Relaxed structures: MgCd2ZnTe4

In MgCd2ZnTe4, one Zn atom in 4 was replaced by Al, Ag or Sb. All runs used one cell of 32 atoms, in which the atoms and the lattice relaxed.

MgCd2ZnTe4 (Pm), relaxed in PBEsol (our DFT code):
{"group": "Pm", "cell": {"a": 7.799, "b": 4.496, "c": 7.832, "beta": 109.64}, "sites": [["Cd", "1a", 0.002, 0, 0.9999], ["Cd", "1b", 0.0033, 0.5, 0.5012], ["Mg", "1b", 0.4949, 0.5, 0.9973], ["Te", "1a", 0.3824, 0, 0.1401], ["Te", "1a", 0.8609, 0, 0.6207], ["Te", "1b", 0.3866, 0.5, 0.6169], ["Te", "1b", 0.8702, 0.5, 0.1239], ["Zn", "1a", 0.4997, 0, 0.5]]}

MgCd2ZnTe4 (Pm), relaxed in vdW-DF3-opt2 (Quantum ESPRESSO):
{"group": "Pm", "cell": {"a": 7.843, "b": 4.519, "c": 7.864, "beta": 109.6}, "sites": [["Cd", "1a", 0.0023, 0, 0], ["Cd", "1b", 0.0036, 0.5, 0.5011], ["Mg", "1b", 0.4953, 0.5, 0.9981], ["Te", "1a", 0.3832, 0, 0.139], ["Te", "1a", 0.8602, 0, 0.6202], ["Te", "1b", 0.3872, 0.5, 0.6186], ["Te", "1b", 0.8689, 0.5, 0.1233], ["Zn", "1a", 0.4994, 0, 0.4997]]}

MgCd2ZnTe4 (Pm), relaxed in B3LYP (our DFT code):
{"group": "Pm", "cell": {"a": 8.001, "b": 4.614, "c": 8.011, "beta": 109.63}, "sites": [["Cd", "1a", 0.0011, 0, 0], ["Cd", "1b", 0.0032, 0.5, 0.5013], ["Mg", "1b", 0.4976, 0.5, 0], ["Te", "1a", 0.3825, 0, 0.1355], ["Te", "1a", 0.8611, 0, 0.6199], ["Te", "1b", 0.3864, 0.5, 0.6213], ["Te", "1b", 0.8688, 0.5, 0.1232], ["Zn", "1a", 0.4993, 0, 0.4989]]}

MgCd2ZnTe4 (Pm), relaxed in HSE06 (VASP):
{"group": "Pm", "cell": {"a": 7.878, "b": 4.54, "c": 7.899, "beta": 109.68}, "sites": [["Cd", "1a", 0.0018, 0, 0.9999], ["Cd", "1b", 0.003, 0.5, 0.5012], ["Mg", "1b", 0.4964, 0.5, 0.9987], ["Te", "1a", 0.3828, 0, 0.1376], ["Te", "1a", 0.8609, 0, 0.6201], ["Te", "1b", 0.3864, 0.5, 0.6195], ["Te", "1b", 0.8692, 0.5, 0.1231], ["Zn", "1a", 0.4994, 0, 0.4999]]}

Al substituting for Zn in MgCd2ZnTe4 (Pm), 1 in 4, spin-polarized, relaxed in PBEsol (our DFT code):
32
Lattice="5.2126 0 7.3841 -7.8315 9.067 -0.0064 -7.8315 -9.067 -0.0064" pbc="T T T"
Cd -7.81 -4.513 -0.003
Cd -7.802 0 -0.003
Cd -0.032 0 0.03
Cd -7.81 4.513 -0.003
Te -9.173 -2.255 0.901
Te -1.339 -2.288 0.905
Te -9.173 2.255 0.901
Te -1.339 2.288 0.905
Te -5.2 -4.527 1.022
Te -13.047 0 1.009
Te -5.197 0 1.031
Te -5.2 4.527 1.022
Zn -5.206 -4.489 3.688
Cd -9.109 -2.302 3.685
Cd -1.325 -2.256 3.693
Zn -5.236 0 3.706
Al 2.615 0 3.72
Cd -9.109 2.302 3.685
Cd -1.325 2.256 3.693
Zn -5.206 4.489 3.688
Te -6.433 -6.771 4.53
Te -6.427 -2.259 4.542
Te -6.427 2.259 4.542
Te -6.433 6.771 4.53
Te -2.707 -4.529 4.579
Te -10.506 0 4.58
Te -2.72 0 4.578
Te -2.707 4.529 4.579
Mg -6.558 -2.293 7.349
Mg -6.558 2.293 7.349
Mg 1.265 -2.259 7.376
Mg 1.265 2.259 7.376

Al substituting for Zn in MgCd2ZnTe4 (Pm), 1 in 4, spin-polarized, relaxed in r2SCAN (our DFT code):
32
Lattice="5.2675 0 7.4423 -7.9022 9.1462 -0.0148 -7.9022 -9.1462 -0.0148" pbc="T T T"
Cd -7.879 -4.552 -0.01
Mg -3.976 -2.279 -0.006
Cd -7.871 0 -0.011
Cd -0.025 0 0.024
Mg -3.976 2.279 -0.006
Cd -7.879 4.552 -0.01
Te -9.262 -2.275 0.895
Te -1.355 -2.305 0.905
Te -9.262 2.275 0.895
Te -1.355 2.305 0.905
Te -5.236 -4.565 1.013
Te -13.154 0 1.004
Te -5.233 0 1.021
Te -5.236 4.565 1.013
Zn -5.252 -4.524 3.706
Cd -9.186 -2.321 3.705
Cd -1.331 -2.277 3.719
Zn -5.281 0 3.723
Al 2.633 0 3.746
Cd -9.186 2.321 3.705
Cd -1.331 2.277 3.719
Zn -5.252 4.524 3.706
Te -6.484 -6.838 4.565
Te -2.734 -4.569 4.604
Te -6.482 -2.277 4.582
Te -10.619 0 4.59
Te -2.744 0 4.603
Te -6.482 2.277 4.582
Te -2.734 4.569 4.604
Te -6.484 6.838 4.565
Mg -6.603 -2.312 7.405
Mg -6.603 2.312 7.405

Al substituting for Zn in MgCd2ZnTe4 (Pm), 1 in 4, spin-polarized, relaxed in HSE06 (VASP):
32
Lattice="5.2483 0 7.429 -7.8945 9.1729 0.0001 -7.8945 -9.1729 0.0001" pbc="T T T"
Cd -7.873 -4.565 0.003
Cd -7.868 0 0.003
Cd -0.031 0 0.024
Cd -7.873 4.565 0.003
Te -9.253 -2.282 0.91
Te -1.353 -2.312 0.903
Te -9.253 2.282 0.91
Te -1.353 2.312 0.903
Te -5.227 -4.575 1.012
Te -13.139 0 1.035
Te -5.224 0 1.019
Te -5.227 4.575 1.012
Zn -5.266 -4.529 3.72
Cd -9.19 -2.324 3.723
Cd -1.329 -2.284 3.722
Zn -5.287 0 3.736
Al 2.601 0 3.746
Cd -9.19 2.324 3.723
Cd -1.329 2.284 3.722
Zn -5.266 4.529 3.72
Te -6.476 -6.86 4.576
Te -2.727 -4.579 4.603
Te -6.49 -2.275 4.605
Te -10.632 0 4.598
Te -2.734 0 4.602
Te -6.49 2.275 4.605
Te -2.727 4.579 4.603
Te -6.476 6.86 4.576
Mg -6.615 -2.318 7.419
Mg 1.274 -2.285 7.427
Mg -6.615 2.318 7.419
Mg 1.274 2.285 7.427

Al substituting for Zn in MgCd2ZnTe4 (Pm), 1 in 4, spin-polarized, relaxed in B3LYP (VASP):
32
Lattice="5.3272 0 7.5665 -8.0128 9.2865 -0.0002 -8.0128 -9.2865 -0.0002" pbc="T T T"
Cd -7.992 -4.628 0.001
Mg -4.028 -2.308 0.005
Cd -7.988 0 0.003
Cd -0.033 0 0.026
Mg -4.028 2.308 0.005
Cd -7.992 4.628 0.001
Te -9.398 -2.315 0.925
Te -1.384 -2.338 0.925
Te -9.398 2.315 0.925
Te -1.384 2.338 0.925
Te -5.298 -4.631 1.015
Te -5.3 0 1.03
Te -5.298 4.631 1.015
Te -13.326 0 1.053
Zn -5.336 -4.591 3.777
Cd -9.331 -2.354 3.782
Cd -1.35 -2.307 3.789
Zn -5.369 0 3.802
Al 2.654 0 3.802
Cd -1.35 2.307 3.789
Cd -9.331 2.354 3.782
Zn -5.336 4.591 3.777
Te -6.571 -6.973 4.674
Te -2.767 -4.634 4.692
Te -6.597 -2.31 4.704
Te -10.801 0 4.684
Te -2.783 0 4.694
Te -6.597 2.31 4.704
Te -2.767 4.634 4.692
Te -6.571 6.973 4.674
Mg -6.704 -2.349 7.559
Mg -6.704 2.349 7.559

Ag substituting for Zn in MgCd2ZnTe4 (Pm), 1 in 4, relaxed in PBEsol (our DFT code):
32
Lattice="5.1379 0 7.317 -7.8123 9.0271 0.0591 -7.8123 -9.0271 0.0591" pbc="T T T"
Cd -7.799 -4.528 0.059
Cd -15.608 0 0.125
Cd -7.804 0 0.059
Cd -7.799 4.528 0.059
Te -1.344 -2.248 0.925
Te -1.344 2.248 0.925
Te -9.147 -2.264 0.97
Te -12.979 0 1.049
Te -9.147 2.264 0.97
Te -5.202 -4.538 1.086
Te -5.188 0 1.052
Te -5.202 4.538 1.086
Zn -5.276 -4.522 3.738
Cd -1.326 -2.292 3.722
Zn -5.226 0 3.702
Ag 2.513 0 3.676
Cd -1.326 2.292 3.722
Zn -5.276 4.522 3.738
Cd -9.1 -2.247 3.76
Cd -9.1 2.247 3.76
Te -6.476 -6.696 4.624
Te -2.756 -4.546 4.58
Te -6.405 -2.244 4.563
Te -10.498 0 4.642
Te -2.721 0 4.574
Te -6.405 2.244 4.563
Te -2.756 4.546 4.58
Te -6.476 6.696 4.624
Mg 1.171 -2.289 7.34
Mg 1.171 2.289 7.34
Mg -6.617 -2.261 7.36
Mg -6.617 2.261 7.36

Ag substituting for Zn in MgCd2ZnTe4 (Pm), 1 in 4, relaxed in vdW-DF3-opt2 (Quantum ESPRESSO):
32
Lattice="5.1754 0 7.3572 -7.8587 9.0742 0.0521 -7.8587 -9.0742 0.0521" pbc="T T T"
Mg -3.988 -2.302 0.028
Mg -3.988 2.302 0.028
Cd -7.841 -4.553 0.053
Cd -15.702 0 0.112
Cd -7.848 0 0.052
Cd -7.841 4.553 0.053
Te -1.361 -2.261 0.927
Te -1.361 2.261 0.927
Te -9.208 -2.277 0.963
Te -13.047 0 1.016
Te -5.21 0 1.044
Te -9.208 2.277 0.963
Te -5.223 -4.563 1.079
Te -5.223 4.563 1.079
Zn -5.306 -4.546 3.747
Cd -1.329 -2.308 3.741
Zn -5.255 0 3.711
Ag 2.52 0 3.683
Cd -1.329 2.308 3.741
Zn -5.306 4.546 3.747
Cd -9.143 -2.258 3.77
Cd -9.143 2.258 3.77
Te -2.774 -4.574 4.597
Te -6.436 -2.256 4.59
Te -2.737 0 4.59
Te -6.436 2.256 4.59
Te -2.774 4.574 4.597
Te -6.516 -6.721 4.658
Te -10.558 0 4.652
Te -6.516 6.721 4.658
Mg -6.643 -2.275 7.394
Mg -6.643 2.275 7.394

Ag substituting for Zn in MgCd2ZnTe4 (Pm), 1 in 4, relaxed in r2SCAN (our DFT code):
32
Lattice="5.1965 0 7.3815 -7.8884 9.1107 0.0505 -7.8884 -9.1107 0.0505" pbc="T T T"
Mg -3.998 -2.311 0.03
Cd 0.01 0 0.014
Mg -3.998 2.311 0.03
Cd -7.871 -4.571 0.051
Cd -7.876 0 0.051
Cd -7.871 4.571 0.051
Te -1.365 -2.273 0.931
Te -1.365 2.273 0.931
Te -9.24 -2.285 0.963
Te -13.096 0 1.002
Te -5.23 0 1.045
Te -9.24 2.285 0.963
Te -5.243 -4.581 1.079
Te -5.243 4.581 1.079
Zn -5.274 0 3.721
Ag 2.538 0 3.691
Zn -5.326 -4.562 3.758
Cd -9.183 -2.273 3.778
Cd -1.333 -2.314 3.754
Cd -9.183 2.273 3.778
Cd -1.333 2.314 3.754
Zn -5.326 4.562 3.758
Te -2.786 -4.588 4.612
Te -6.465 -2.264 4.601
Te -2.749 0 4.604
Te -6.465 2.264 4.601
Te -2.786 4.588 4.612
Te -6.544 -6.739 4.674
Te -10.587 0 4.669
Te -6.544 6.739 4.674
Mg -6.661 -2.287 7.416
Mg -6.661 2.287 7.416

Ag substituting for Zn in MgCd2ZnTe4 (Pm), 1 in 4, relaxed in HSE06 (VASP):
32
Lattice="5.1806 0 7.396 -7.869 9.1368 0.054 -7.869 -9.1368 0.054" pbc="T T T"
Mg -3.99 -2.317 0.031
Cd 0.008 0 0.011
Mg -3.99 2.317 0.031
Cd -7.855 -4.582 0.055
Cd -7.858 0 0.056
Cd -7.855 4.582 0.055
Te -1.358 -2.279 0.928
Te -1.358 2.279 0.928
Te -9.219 -2.29 0.963
Te -13.057 0 1.015
Te -5.21 0 1.049
Te -9.219 2.29 0.963
Te -5.225 -4.591 1.08
Te -5.225 4.591 1.08
Zn -5.267 0 3.739
Ag 2.52 0 3.708
Zn -5.315 -4.571 3.773
Cd -9.177 -2.284 3.781
Cd -1.331 -2.313 3.753
Cd -9.177 2.284 3.781
Cd -1.331 2.313 3.753
Zn -5.315 4.571 3.773
Te -2.766 -4.591 4.625
Te -6.462 -2.269 4.623
Te -2.731 0 4.621
Te -6.462 2.269 4.623
Te -2.766 4.591 4.625
Te -6.524 -6.76 4.697
Te -10.555 0 4.682
Te -6.524 6.76 4.697
Mg -6.655 -2.292 7.436
Mg -6.655 2.292 7.436

Sb substituting for Zn in MgCd2ZnTe4 (Pm), 1 in 4, spin-polarized, relaxed in PBEsol (our DFT code):
32
Lattice="5.1858 0 7.4545 -7.7163 9.2743 -0.0584 -7.7163 -9.2743 -0.0584" pbc="T T T"
Cd -7.718 -4.621 -0.039
Mg -3.883 -2.354 -0.002
Mg -3.883 2.354 -0.002
Cd -7.718 4.621 -0.039
Cd -0.112 0 0.057
Te -12.859 0 0.632
Te -9.021 -2.298 0.841
Te -9.021 2.298 0.841
Te -5.105 -4.641 0.998
Te -1.292 -2.349 0.96
Te -5.066 0 0.951
Te -1.292 2.349 0.96
Te -5.105 4.641 0.998
Zn -5.088 -4.407 3.641
Cd -9.006 -2.344 3.637
Zn -5.064 0 3.626
Cd -9.006 2.344 3.637
Zn -5.088 4.407 3.641
Cd -1.212 -2.346 3.761
Sb 2.332 0 3.777
Cd -1.212 2.346 3.761
Te -6.297 -2.21 4.478
Te -6.297 2.21 4.478
Te -6.292 -6.541 4.617
Te -2.627 -4.623 4.601
Te -10.336 0 4.598
Te -2.559 0 4.57
Te -2.627 4.623 4.601
Te -6.292 6.541 4.617
Mg -6.411 -2.368 7.286
Mg -6.411 2.368 7.286
Cd -2.506 0 7.388
